Relaxed structures: K2CdSiSe4

In K2CdSiSe4, every Cd atom was replaced by Zn or Hg. Each began in the structure of K2CdSiSe4, and the atoms and the lattice relaxed within its symmetry.

K2ZnSiSe4 (I-4), held on the lattice of K2CdSiSe4, relaxed in PBE:
{"group": "I-4", "cell": {"a": 7.54, "c": 8.773}, "sites": [["K", "2a", 0, 0, 0], ["K", "2c", 0, 0.5, 0.25], ["Se", "8g", 0.1408, 0.2757, 0.6133], ["Si", "2d", 0, 0.5, 0.75], ["Zn", "2b", 0, 0, 0.5]]}
